Relaxed structures: Nb3Pb

In Nb3Pb, one Pb atom in 8 was replaced by Al, Ga or Sb. All runs used one cell of 32 atoms, in which the atoms and the lattice relaxed.

Al substituting for Pb in Nb3Pb (Pm-3n), 1 in 8, relaxed in r2SCAN (VASP):
{"group": "Im-3", "cell": {"a": 10.663}, "sites": [["Al", "2a", 0, 0, 0], ["Nb", "24g", 0, 0.2408, 0.1222], ["Nb", "24g", 0, 0.2505, 0.3755], ["Pb", "6b", 0, 0, 0.5], ["Pb", "8c", 0.25, 0.25, 0.25]]}

Al substituting for Pb in Nb3Pb (Pm-3n), 1 in 8, relaxed in PBEsol (VASP):
{"group": "Im-3", "cell": {"a": 10.571}, "sites": [["Al", "2a", 0, 0, 0], ["Nb", "24g", 0, 0.2414, 0.1222], ["Nb", "24g", 0, 0.2503, 0.3758], ["Pb", "6b", 0, 0, 0.5], ["Pb", "8c", 0.25, 0.25, 0.25]]}

Ga substituting for Pb in Nb3Pb (Pm-3n), 1 in 8, relaxed in r2SCAN (VASP):
{"group": "Im-3", "cell": {"a": 10.658}, "sites": [["Ga", "2a", 0, 0, 0], ["Nb", "24g", 0, 0.2409, 0.1221], ["Nb", "24g", 0, 0.2506, 0.3751], ["Pb", "6b", 0, 0, 0.5], ["Pb", "8c", 0.25, 0.25, 0.25]]}

Ga substituting for Pb in Nb3Pb (Pm-3n), 1 in 8, relaxed in PBEsol (VASP):
{"group": "Im-3", "cell": {"a": 10.565}, "sites": [["Ga", "2a", 0, 0, 0], ["Nb", "24g", 0, 0.241, 0.1222], ["Nb", "24g", 0, 0.2505, 0.3755], ["Pb", "6b", 0, 0, 0.5], ["Pb", "8c", 0.25, 0.25, 0.25]]}

Sb substituting for Pb in Nb3Pb (Pm-3n), 1 in 8, relaxed in r2SCAN (VASP):
{"group": "Im-3", "cell": {"a": 10.684}, "sites": [["Nb", "24g", 0, 0.2464, 0.124], ["Nb", "24g", 0, 0.2503, 0.3757], ["Pb", "6b", 0, 0, 0.5], ["Pb", "8c", 0.25, 0.25, 0.25], ["Sb", "2a", 0, 0, 0]]}

Sb substituting for Pb in Nb3Pb (Pm-3n), 1 in 8, relaxed in PBEsol (VASP):
{"group": "Im-3", "cell": {"a": 10.591}, "sites": [["Nb", "24g", 0, 0.2467, 0.1237], ["Nb", "24g", 0, 0.2502, 0.376], ["Pb", "6b", 0, 0, 0.5], ["Pb", "8c", 0.25, 0.25, 0.25], ["Sb", "2a", 0, 0, 0]]}
